Relaxed structures: LiF

Biaxial strain was applied to LiF in the (111) plane. Positive strain is tensile. The atoms and the rest of the lattice relaxed, so that the only stress is the imposed one.

LiF (Fm-3m), relaxed in PBEsol+D3(BJ) (GPAW):
{"group": "Fm-3m", "cell": {"a": 4.002}, "sites": [["F", "4b", 0, 0, 0.5], ["Li", "4a", 0, 0, 0]]}

LiF (Fm-3m), relaxed in SCAN (GPAW):
{"group": "Fm-3m", "cell": {"a": 4.007}, "sites": [["F", "4b", 0, 0, 0.5], ["Li", "4a", 0, 0, 0]]}

LiF (Fm-3m), -0.5% biaxial strain in the (111) plane, relaxed in PBEsol (VASP):
{"group": "R-3m", "cell": {"a": 2.816, "c": 6.948}, "sites": [["F", "3b", 0, 0, 0.5], ["Li", "3a", 0, 0, 0]]}

LiF (Fm-3m), -0.5% biaxial strain in the (111) plane, relaxed in PBEsol+D3(BJ) (GPAW):
{"group": "R-3m", "cell": {"a": 2.816, "c": 6.951}, "sites": [["F", "3b", 0, 0, 0.5], ["Li", "3a", 0, 0, 0]]}

LiF (Fm-3m), -0.5% biaxial strain in the (111) plane, relaxed in SCAN (GPAW):
{"group": "R-3m", "cell": {"a": 2.82, "c": 6.955}, "sites": [["F", "3b", 0, 0, 0.5], ["Li", "3a", 0, 0, 0]]}

LiF (Fm-3m), -0.5% biaxial strain in the (111) plane, relaxed in PBE (SIESTA):
{"group": "R-3m", "cell": {"a": 2.88, "c": 7.106}, "sites": [["F", "3b", 0, 0, 0.5], ["Li", "3a", 0, 0, 0]]}

LiF (Fm-3m), +0.5% biaxial strain in the (111) plane, relaxed in PBEsol (VASP):
{"group": "R-3m", "cell": {"a": 2.845, "c": 6.919}, "sites": [["F", "3b", 0, 0, 0.5], ["Li", "3a", 0, 0, 0]]}

LiF (Fm-3m), +0.5% biaxial strain in the (111) plane, relaxed in PBEsol+D3(BJ) (GPAW):
{"group": "R-3m", "cell": {"a": 2.844, "c": 6.916}, "sites": [["F", "3b", 0, 0, 0.5], ["Li", "3a", 0, 0, 0]]}

LiF (Fm-3m), +0.5% biaxial strain in the (111) plane, relaxed in SCAN (GPAW):
{"group": "R-3m", "cell": {"a": 2.848, "c": 6.923}, "sites": [["F", "3b", 0, 0, 0.5], ["Li", "3a", 0, 0, 0]]}

LiF (Fm-3m), +0.5% biaxial strain in the (111) plane, relaxed in PBE (SIESTA):
{"group": "R-3m", "cell": {"a": 2.909, "c": 7.073}, "sites": [["F", "3b", 0, 0, 0.5], ["Li", "3a", 0, 0, 0]]}

LiF (Fm-3m), +1% biaxial strain in the (111) plane, relaxed in PBEsol (VASP):
{"group": "R-3m", "cell": {"a": 2.859, "c": 6.904}, "sites": [["F", "3b", 0, 0, 0.5], ["Li", "3a", 0, 0, 0]]}

LiF (Fm-3m), +1% biaxial strain in the (111) plane, relaxed in PBEsol+D3(BJ) (GPAW):
{"group": "R-3m", "cell": {"a": 2.858, "c": 6.898}, "sites": [["F", "3b", 0, 0, 0.5], ["Li", "3a", 0, 0, 0]]}

LiF (Fm-3m), +1% biaxial strain in the (111) plane, relaxed in SCAN (GPAW):
{"group": "R-3m", "cell": {"a": 2.862, "c": 6.907}, "sites": [["F", "3b", 0, 0, 0.5], ["Li", "3a", 0, 0, 0]]}

LiF (Fm-3m), +1% biaxial strain in the (111) plane, relaxed in PBE (SIESTA):
{"group": "R-3m", "cell": {"a": 2.924, "c": 7.054}, "sites": [["F", "3b", 0, 0, 0.5], ["Li", "3a", 0, 0, 0]]}

LiF (Fm-3m), +1% biaxial strain in the (111) plane, other dimensions held, relaxed in PBEsol (VASP):
{"group": "R-3m", "cell": {"a": 2.859, "c": 6.933}, "sites": [["F", "3b", 0, 0, 0.5], ["Li", "3a", 0, 0, 0]]}

LiF (Fm-3m), +1% biaxial strain in the (111) plane, other dimensions held, relaxed in PBEsol+D3(BJ) (GPAW):
{"group": "R-3m", "cell": {"a": 2.858, "c": 6.932}, "sites": [["F", "3b", 0, 0, 0.5], ["Li", "3a", 0, 0, 0]]}

LiF (Fm-3m), +1% biaxial strain in the (111) plane, other dimensions held, relaxed in SCAN (GPAW):
{"group": "R-3m", "cell": {"a": 2.862, "c": 6.941}, "sites": [["F", "3b", 0, 0, 0.5], ["Li", "3a", 0, 0, 0]]}

LiF (Fm-3m), +1% biaxial strain in the (111) plane, other dimensions held, relaxed in PBE (SIESTA):
{"group": "R-3m", "cell": {"a": 2.924, "c": 7.09}, "sites": [["F", "3b", 0, 0, 0.5], ["Li", "3a", 0, 0, 0]]}
